Crystal record: Cs2VF5 (Cmcm)

The starting structure is that of Cs2SbF5 (Cmcm), with Sb replaced by V.

Method
VASP relaxed the atoms and the lattice in PBE+U, with PBE PAW potentials (F, V_pv, Cs_sv), a 520 eV cutoff, Gaussian smearing of 0.05 eV, U = 3.25 eV on V d and 4×4×3 k-points along the computed cell's own vectors. r2SCAN was run once at that geometry, with no U, from the same starting spins. The spins are collinear and spin–orbit coupling is left out, so no moment has an orbital part. An atom's moment is the part within a sphere round it, so the atoms' moments needn't add up to the cell's. In a test, such moments on V to Ni lay typically 0.2 to 0.4 μB from measured ordered moments. In a test, a search of spin orders like the one below ended with antiparallel spins for three in four known antiferromagnets, and with parallel ones for seven in eight ferromagnets.

Computing times, on virtual CPUs of a shared Intel Xeon server
Method | k-points | Work | Runs | Total CPU time
PBE+U (VASP) | 4×4×3 | 1 cell of 16 atoms, relaxed | 4 | 75 min
r2SCAN (VASP) | 4×4×3 | 1 cell of 16 atoms, fixed geometry | 1 | 64 min
A total includes any relaxation, mostly from another method's geometry, and further runs for band edges, spin states, other properties or references, whose cells and meshes can differ.

The PBE+U formation energy is against the pure elements, each relaxed by the same method but with no U on V. It includes the fitted corrections of Wang et al. (2021) that the Materials Project uses: −0.462 eV for each F and −1.700 eV for each V. In a test on known compounds, such values lay typically 0.05 eV per atom from measured enthalpies, and over 0.18 in one case of ten. It doesn't show whether the crystal is stable against other compounds.

Structure
The crystal is orthorhombic (Cmcm). Its 16-atom cell in extended XYZ format, in Å:
16
Lattice="3.2562 -7.7051 0 3.2562 7.7051 0 0 0 7.0419" pbc="T T T"
F 1.374 1.68 0.407
F 5.138 -1.68 6.635
F 5.138 -1.68 3.928
F 5.138 1.68 3.114
F 1.374 1.68 3.114
F 1.374 -1.68 3.928
F 1.374 -1.68 6.635
F 5.138 1.68 0.407
F 3.256 -3.893 1.76
F 3.256 3.893 5.281
V 3.256 -5.846 1.76
V 3.256 5.846 5.281
Cs 3.256 3.942 1.76
Cs 3.256 -3.942 5.281
Cs 3.256 -0.856 1.76
Cs 3.256 0.856 5.281

Spin moments in μB, in the same order of atoms:
PBE+U: 0.00 0.00 0.00 0.00 0.00 0.00 0.00 0.00 0.02 0.02 1.89 1.89 0.00 0.00 0.00 0.00
r2SCAN: 0.00 0.00 0.00 0.00 0.00 0.00 0.00 0.00 0.03 0.03 1.84 1.84 0.00 0.00 0.00 0.00

Results
Property | Method and value
Net spin moment of the 16-atom cell | PBE+U gives 4.00 μB, r2SCAN gives 4.00 μB
Formation energy | PBE+U gives −3.133 eV/atom
Volume | PBE+U gives 22.08 Å³ per atom

In PBE+U the state given has parallel spins, and a gap at the computed k-points. Its spins started with sizes of 3 μB on V. The crystal was first relaxed from a start with parallel spins, and one other pattern of signs was then tried at that geometry. The first state is the one given. The other had antiparallel spins that cancel, and lay within 1 meV per atom of V of it, above or below. So small a difference leaves the true order open. The relaxation kept the symmetry of the atoms and their starting spins. Any distortions of under 0.02 Å were then averaged out.